Relaxed structures: Ga3Al3N5Sb

The amount of O in Ga3Al3N5Sb was varied, by putting it in place of one N atom (site 1 of 5) in cells of 48 and 12 atoms. In each cell the atoms and the lattice relaxed.

Ga3Al3N5Sb (P3m1), relaxed in r2SCAN+rVV10 (VASP):
{"group": "P3m1", "cell": {"a": 3.126, "c": 19.058}, "sites": [["Al", "1a", 0, 0, 0.492], ["Al", "1c", "2/3", "1/3", 0.3618], ["Al", "1c", "2/3", "1/3", 0.622], ["Ga", "1a", 0, 0, 0.2285], ["Ga", "1a", 0, 0, 0.7573], ["Ga", "1c", "2/3", "1/3", 0.0894], ["N", "1a", 0, 0, 0.3317], ["N", "1a", 0, 0, 0.5913], ["N", "1c", "2/3", "1/3", 0.1943], ["N", "1c", "2/3", "1/3", 0.4611], ["N", "1c", "2/3", "1/3", 0.7212], ["Sb", "1a", 0, 0, 0.8995]]}

Ga3Al3N5Sb (P3m1), relaxed in rev-vdW-DF2 (VASP):
{"group": "P3m1", "cell": {"a": 3.149, "c": 19.118}, "sites": [["Al", "1a", 0, 0, 0.4919], ["Al", "1c", "2/3", "1/3", 0.3614], ["Al", "1c", "2/3", "1/3", 0.6223], ["Ga", "1a", 0, 0, 0.2278], ["Ga", "1a", 0, 0, 0.7582], ["Ga", "1c", "2/3", "1/3", 0.0877], ["N", "1a", 0, 0, 0.3314], ["N", "1a", 0, 0, 0.5916], ["N", "1c", "2/3", "1/3", 0.1937], ["N", "1c", "2/3", "1/3", 0.4611], ["N", "1c", "2/3", "1/3", 0.7219], ["Sb", "1a", 0, 0, 0.901]]}

O substituting for N (site 1 of 5) in Ga3Al3N5Sb (P3m1), 5% O, relaxed in r2SCAN+rVV10 (VASP):
{"group": "P3m1", "cell": {"a": 6.252, "c": 19.02}, "sites": [["Al", "1a", 0, 0, 0.4935], ["Al", "1b", "1/3", "2/3", 0.3624], ["Al", "1b", "1/3", "2/3", 0.6238], ["Al", "3d", 0.0006, 0.5003, 0.4931], ["Al", "3d", 0.3335, 0.1667, 0.6241], ["Al", "3d", 0.3395, 0.1697, 0.3621], ["Ga", "1a", 0, 0, 0.2127], ["Ga", "1a", 0, 0, 0.7602], ["Ga", "1b", "1/3", "2/3", 0.0848], ["Ga", "3d", 0.0001, 0.5001, 0.76], ["Ga", "3d", 0.0026, 0.5013, 0.2267], ["Ga", "3d", 0.3416, 0.1708, 0.0828], ["N", "1a", 0, 0, 0.5919], ["N", "1b", "1/3", "2/3", 0.1938], ["N", "1b", "1/3", "2/3", 0.4614], ["N", "1b", "1/3", "2/3", 0.7223], ["N", "3d", 0.0011, 0.5006, 0.3318], ["N", "3d", 0.3322, 0.1661, 0.4605], ["N", "3d", 0.3333, 0.1666, 0.7225], ["N", "3d", 0.3373, 0.1686, 0.1953], ["N", "3d", 0.5002, 0.0004, 0.5917], ["O", "1a", 0, 0, 0.3359], ["Sb", "1a", 0, 0, 0.9019], ["Sb", "3d", 0.0004, 0.5002, 0.9013]]}

O substituting for N (site 1 of 5) in Ga3Al3N5Sb (P3m1), 5% O, relaxed in rev-vdW-DF2 (VASP):
{"group": "P3m1", "cell": {"a": 6.296, "c": 19.049}, "sites": [["Al", "1a", 0, 0, 0.4936], ["Al", "1b", "1/3", "2/3", 0.3619], ["Al", "1b", "1/3", "2/3", 0.6246], ["Al", "3d", 0.0006, 0.5003, 0.4932], ["Al", "3d", 0.3335, 0.1667, 0.6249], ["Al", "3d", 0.3398, 0.1699, 0.3617], ["Ga", "1a", 0, 0, 0.2111], ["Ga", "1a", 0, 0, 0.7617], ["Ga", "1b", "1/3", "2/3", 0.0823], ["Ga", "3d", 0.0001, 0.5001, 0.7615], ["Ga", "3d", 0.0023, 0.5011, 0.2254], ["Ga", "3d", 0.3412, 0.1706, 0.0793], ["N", "1a", 0, 0, 0.5926], ["N", "1b", "1/3", "2/3", 0.1925], ["N", "1b", "1/3", "2/3", 0.4614], ["N", "1b", "1/3", "2/3", 0.7237], ["N", "3d", 0.0011, 0.5005, 0.3312], ["N", "3d", 0.3323, 0.1662, 0.4607], ["N", "3d", 0.3332, 0.1666, 0.7239], ["N", "3d", 0.3372, 0.1686, 0.1937], ["N", "3d", 0.5002, 0.0004, 0.5924], ["O", "1a", 0, 0, 0.3358], ["Sb", "1a", 0, 0, 0.9043], ["Sb", "3d", 0.0004, 0.5002, 0.9036]]}

O substituting for N (site 1 of 5) in Ga3Al3N5Sb (P3m1), 20% O, relaxed in r2SCAN+rVV10 (VASP):
12
Lattice="3.1678 0 0 -1.5839 2.7434 0 0 0 17.8424" pbc="T T T"
Ga 1.584 0.914 1.177
Ga 0 0 3.568
N 1.584 0.914 4.091
O 0 0 6.09
Al 1.584 0.914 6.198
N 1.584 0.914 8.136
Al 0 0 8.653
N 0 0 10.575
Al 1.584 0.914 11.089
N 1.584 0.914 13.016
Ga 0 0 13.638
Sb 0 0 16.363

O substituting for N (site 1 of 5) in Ga3Al3N5Sb (P3m1), 20% O, relaxed in rev-vdW-DF2 (VASP):
12
Lattice="3.1892 0 0 -1.5946 2.762 0 0 0 18.0041" pbc="T T T"
Ga 1.595 0.921 1.177
Ga 0 0 3.608
N 1.595 0.921 4.136
O 0 0 6.149
Al 1.595 0.921 6.263
N 1.595 0.921 8.21
Al 0 0 8.735
N 0 0 10.667
Al 1.595 0.921 11.19
N 1.595 0.921 13.128
Ga 0 0 13.76
Sb 0 0 16.502
